Relaxed structures: PbZn3Te4

In PbZn3Te4, every Pb atom was replaced by Cd or Sn. Each began in the structure of PbZn3Te4, and the atoms and the lattice relaxed within its symmetry.

PbZn3Te4 (P-43m), relaxed in BLYP (VASP):
{"group": "P-43m", "cell": {"a": 6.639}, "sites": [["Pb", "1a", 0, 0, 0], ["Te", "4e", 0.2725, 0.2725, 0.2725], ["Zn", "3c", 0, 0.5, 0.5]]}

PbZn3Te4 (P-43m), relaxed in mBEEF (VASP):
{"group": "P-43m", "cell": {"a": 6.437}, "sites": [["Pb", "1a", 0, 0, 0], ["Te", "4e", 0.2735, 0.2735, 0.2735], ["Zn", "3c", 0, 0.5, 0.5]]}

PbZn3Te4 (P-43m), relaxed in SCAN (VASP):
{"group": "P-43m", "cell": {"a": 6.377}, "sites": [["Pb", "1a", 0, 0, 0], ["Te", "4e", 0.2749, 0.2749, 0.2749], ["Zn", "3c", 0, 0.5, 0.5]]}

PbZn3Te4 (P-43m), relaxed in TPSSh (VASP):
{"group": "P-43m", "cell": {"a": 6.42}, "sites": [["Pb", "1a", 0, 0, 0], ["Te", "4e", 0.275, 0.275, 0.275], ["Zn", "3c", 0, 0.5, 0.5]]}

PbZn3Te4 (P-43m), relaxed in rev-vdW-DF2 (CP2K):
{"group": "P-43m", "cell": {"a": 6.485}, "sites": [["Pb", "1a", 0, 0, 0], ["Te", "4e", 0.2742, 0.2742, 0.2742], ["Zn", "3c", 0, 0.5, 0.5]]}

CdZn3Te4 (P-43m), relaxed in BLYP (VASP):
{"group": "P-43m", "cell": {"a": 6.435}, "sites": [["Cd", "1a", 0, 0, 0], ["Te", "4e", 0.2591, 0.2591, 0.2591], ["Zn", "3c", 0, 0.5, 0.5]]}

CdZn3Te4 (P-43m), relaxed in mBEEF (VASP):
{"group": "P-43m", "cell": {"a": 6.247}, "sites": [["Cd", "1a", 0, 0, 0], ["Te", "4e", 0.2591, 0.2591, 0.2591], ["Zn", "3c", 0, 0.5, 0.5]]}

CdZn3Te4 (P-43m), relaxed in SCAN (VASP):
{"group": "P-43m", "cell": {"a": 6.202}, "sites": [["Cd", "1a", 0, 0, 0], ["Te", "4e", 0.2598, 0.2598, 0.2598], ["Zn", "3c", 0, 0.5, 0.5]]}

CdZn3Te4 (P-43m), relaxed in TPSSh (VASP):
{"group": "P-43m", "cell": {"a": 6.228}, "sites": [["Cd", "1a", 0, 0, 0], ["Te", "4e", 0.2597, 0.2597, 0.2597], ["Zn", "3c", 0, 0.5, 0.5]]}

CdZn3Te4 (P-43m), relaxed in HSE06 (our DFT code):
{"group": "P-43m", "cell": {"a": 6.251}, "sites": [["Cd", "1a", 0, 0, 0], ["Te", "4e", 0.2591, 0.2591, 0.2591], ["Zn", "3c", 0, 0.5, 0.5]]}

CdZn3Te4 (P-43m), relaxed in rev-vdW-DF2 (CP2K):
{"group": "P-43m", "cell": {"a": 6.297}, "sites": [["Cd", "1a", 0, 0, 0], ["Te", "4e", 0.2597, 0.2597, 0.2597], ["Zn", "3c", 0, 0.5, 0.5]]}

SnZn3Te4 (P-43m), unstable to distortion according to a learned potential, relaxed in PBEsol (our DFT code):
{"group": "P-43m", "cell": {"a": 6.333}, "sites": [["Sn", "1a", 0, 0, 0], ["Te", "4e", 0.2733, 0.2733, 0.2733], ["Zn", "3c", 0, 0.5, 0.5]]}

SnZn3Te4 (P-43m), unstable to distortion according to a learned potential, relaxed in BLYP (VASP):
{"group": "P-43m", "cell": {"a": 6.615}, "sites": [["Sn", "1a", 0, 0, 0], ["Te", "4e", 0.2704, 0.2704, 0.2704], ["Zn", "3c", 0, 0.5, 0.5]]}

SnZn3Te4 (P-43m), unstable to distortion according to a learned potential, relaxed in mBEEF (VASP):
{"group": "P-43m", "cell": {"a": 6.408}, "sites": [["Sn", "1a", 0, 0, 0], ["Te", "4e", 0.2717, 0.2717, 0.2717], ["Zn", "3c", 0, 0.5, 0.5]]}

SnZn3Te4 (P-43m), unstable to distortion according to a learned potential, relaxed in SCAN (VASP):
{"group": "P-43m", "cell": {"a": 6.354}, "sites": [["Sn", "1a", 0, 0, 0], ["Te", "4e", 0.2733, 0.2733, 0.2733], ["Zn", "3c", 0, 0.5, 0.5]]}

SnZn3Te4 (P-43m), unstable to distortion according to a learned potential, relaxed in HSE06 (our DFT code):
{"group": "P-43m", "cell": {"a": 6.418}, "sites": [["Sn", "1a", 0, 0, 0], ["Te", "4e", 0.2723, 0.2723, 0.2723], ["Zn", "3c", 0, 0.5, 0.5]]}

SnZn3Te4 (P-43m), unstable to distortion according to a learned potential, relaxed in rev-vdW-DF2 (CP2K):
{"group": "P-43m", "cell": {"a": 6.467}, "sites": [["Sn", "1a", 0, 0, 0], ["Te", "4e", 0.2726, 0.2726, 0.2726], ["Zn", "3c", 0, 0.5, 0.5]]}

CdZn3Te4 (P-43m), held on the lattice of PbZn3Te4, relaxed in r2SCAN (our DFT code):
{"group": "P-43m", "cell": {"a": 6.418}, "sites": [["Cd", "1a", 0, 0, 0], ["Te", "4e", 0.2593, 0.2593, 0.2593], ["Zn", "3c", 0, 0.5, 0.5]]}

CdZn3Te4 (P-43m), held on the lattice of PbZn3Te4, relaxed in PBEsol (our DFT code):
{"group": "P-43m", "cell": {"a": 6.359}, "sites": [["Cd", "1a", 0, 0, 0], ["Te", "4e", 0.2591, 0.2591, 0.2591], ["Zn", "3c", 0, 0.5, 0.5]]}

CdZn3Te4 (P-43m), held on the lattice of PbZn3Te4, relaxed in BLYP (VASP):
{"group": "P-43m", "cell": {"a": 6.638}, "sites": [["Cd", "1a", 0, 0, 0], ["Te", "4e", 0.2586, 0.2586, 0.2586], ["Zn", "3c", 0, 0.5, 0.5]]}

CdZn3Te4 (P-43m), held on the lattice of PbZn3Te4, relaxed in mBEEF (VASP):
{"group": "P-43m", "cell": {"a": 6.437}, "sites": [["Cd", "1a", 0, 0, 0], ["Te", "4e", 0.2588, 0.2588, 0.2588], ["Zn", "3c", 0, 0.5, 0.5]]}

CdZn3Te4 (P-43m), held on the lattice of PbZn3Te4, relaxed in SCAN (VASP):
{"group": "P-43m", "cell": {"a": 6.376}, "sites": [["Cd", "1a", 0, 0, 0], ["Te", "4e", 0.2593, 0.2593, 0.2593], ["Zn", "3c", 0, 0.5, 0.5]]}

CdZn3Te4 (P-43m), held on the lattice of PbZn3Te4, relaxed in HSE06 (our DFT code):
{"group": "P-43m", "cell": {"a": 6.443}, "sites": [["Cd", "1a", 0, 0, 0], ["Te", "4e", 0.2587, 0.2587, 0.2587], ["Zn", "3c", 0, 0.5, 0.5]]}

CdZn3Te4 (P-43m), held on the lattice of PbZn3Te4, relaxed in rev-vdW-DF2 (CP2K):
{"group": "P-43m", "cell": {"a": 6.486}, "sites": [["Cd", "1a", 0, 0, 0], ["Te", "4e", 0.2593, 0.2593, 0.2593], ["Zn", "3c", 0, 0.5, 0.5]]}
